Relaxed structures: Ca2LaGa6

Films of Ca2LaGa6 with (10-10) faces were cut to different thicknesses. Each has the bulk's composition, and bare surfaces. Indices refer to the conventional cell of the ordered crystal (P-31m). On the hexagonal axes of the simpler crystal in which Ca and La aren't told apart, (10-10) is of the type {11-20}. The in-plane lattice was held at the bulk's, and all atoms relaxed.

Ca2LaGa6 (P6/mmm), relaxed in r2SCAN:
{"group": "P6/mmm", "cell": {"a": 7.358, "c": 4.474}, "sites": [["Ca", "2c", "1/3", "2/3", 0], ["Ga", "6k", 0, 0.3339, 0.5], ["La", "1a", 0, 0, 0]]}

The (10-10) surface of Ca2LaGa6 (P6/mmm), 6.4 Å film, relaxed in PBEsol:
9
Lattice="4.3369 0 0 0 7.3525 0 0 0 17.2532" pbc="T T F"
Ga 2.163 2.439 6.45
Ga 2.174 4.914 6.45
Ca 0 0 6.631
Ga 2.17 1.252 8.627
La 0 3.676 8.627
Ga 2.167 6.101 8.627
Ca 0 0 10.622
Ga 2.163 2.439 10.804
Ga 2.174 4.914 10.804

The (10-10) surface of Ca2LaGa6 (P6/mmm), 6.4 Å film, relaxed in r2SCAN:
9
Lattice="4.4757 0 0 0 7.3576 0 0 0 17.2532" pbc="T T F"
Ga 2.235 2.444 6.472
Ga 2.241 4.914 6.472
Ca 0 0 6.615
Ga 2.239 1.242 8.627
La 0 3.679 8.627
Ga 2.237 6.115 8.627
Ca 0 0 10.638
Ga 2.235 2.444 10.781
Ga 2.241 4.914 10.781

The (10-10) surface of Ca2LaGa6 (P6/mmm), 12.7 Å film, relaxed in PBEsol:
18
Lattice="4.3369 0 0 0 7.3525 0 0 0 23.6204" pbc="T T F"
Ga 2.168 2.414 6.38
Ga 2.169 4.939 6.38
Ca 0 0 6.537
Ga 2.168 1.238 8.586
La 0 3.676 8.569
Ga 2.168 6.115 8.586
Ca 0 0 10.729
Ga 2.17 2.446 10.743
Ga 2.167 4.906 10.743
Ga 2.167 1.23 12.877
Ca 0 3.676 12.892
Ga 2.17 6.122 12.877
Ga 2.168 2.439 15.035
Ga 2.168 4.914 15.035
La 0 0 15.052
Ca 0 3.676 17.084
Ga 2.169 1.263 17.241
Ga 2.168 6.09 17.241

The (10-10) surface of Ca2LaGa6 (P6/mmm), 12.7 Å film, relaxed in r2SCAN:
18
Lattice="4.4757 0 0 0 7.3576 0 0 0 23.6204" pbc="T T F"
Ga 2.238 2.426 6.415
Ga 2.238 4.932 6.415
Ca 0 0 6.534
Ga 2.24 1.234 8.586
La 0 3.679 8.584
Ga 2.236 6.124 8.586
Ca 0 0 10.736
Ga 2.233 2.451 10.746
Ga 2.242 4.907 10.746
Ga 2.242 1.228 12.875
Ca 0 3.679 12.885
Ga 2.233 6.13 12.875
La 0 0 15.037
Ga 2.236 2.445 15.034
Ga 2.24 4.913 15.034
Ca 0 3.679 17.086
Ga 2.238 1.253 17.206
Ga 2.238 6.104 17.206

The (10-10) surface of Ca2LaGa6 (P6/mmm), 19.1 Å film, relaxed in PBEsol:
27
Lattice="4.3369 0 0 0 7.3525 0 0 0 29.9877" pbc="T T F"
Ga 2.147 2.423 6.406
Ga 2.19 4.929 6.406
Ca 0 0 6.549
Ga 2.175 1.232 8.605
La 0 3.676 8.597
Ga 2.162 6.12 8.605
Ca 0 0 10.738
Ga 2.168 2.452 10.747
Ga 2.169 4.901 10.747
Ga 2.168 1.228 12.865
Ca 0 3.676 12.868
Ga 2.169 6.124 12.865
La 0 0 14.994
Ga 2.169 2.454 14.994
Ga 2.168 4.899 14.994
Ga 2.168 1.228 17.122
Ca 0 3.676 17.119
Ga 2.169 6.124 17.122
Ga 2.168 2.452 19.241
Ga 2.169 4.901 19.241
Ca 0 0 19.25
Ga 2.175 1.232 21.383
La 0 3.676 21.391
Ga 2.162 6.12 21.383
Ca 0 0 23.439
Ga 2.147 2.423 23.581
Ga 2.19 4.929 23.581

The (10-10) surface of Ca2LaGa6 (P6/mmm), 19.1 Å film, relaxed in r2SCAN:
27
Lattice="4.4757 0 0 0 7.3576 0 0 0 29.9877" pbc="T T F"
Ga 2.22 2.438 6.445
Ga 2.256 4.919 6.445
Ca 0 0 6.551
Ga 2.244 1.229 8.607
La 0 3.679 8.6
Ga 2.232 6.129 8.607
Ca 0 0 10.741
Ga 2.236 2.456 10.751
Ga 2.239 4.901 10.751
Ga 2.239 1.23 12.867
Ca 0 3.679 12.87
Ga 2.237 6.128 12.867
La 0 0 14.994
Ga 2.235 2.457 14.994
Ga 2.241 4.9 14.994
Ga 2.239 1.23 17.121
Ca 0 3.679 17.117
Ga 2.237 6.128 17.121
Ca 0 0 19.246
Ga 2.236 2.456 19.237
Ga 2.239 4.901 19.237
Ga 2.244 1.229 21.381
La 0 3.679 21.388
Ga 2.232 6.129 21.381
Ca 0 0 23.437
Ga 2.22 2.438 23.543
Ga 2.256 4.919 23.543
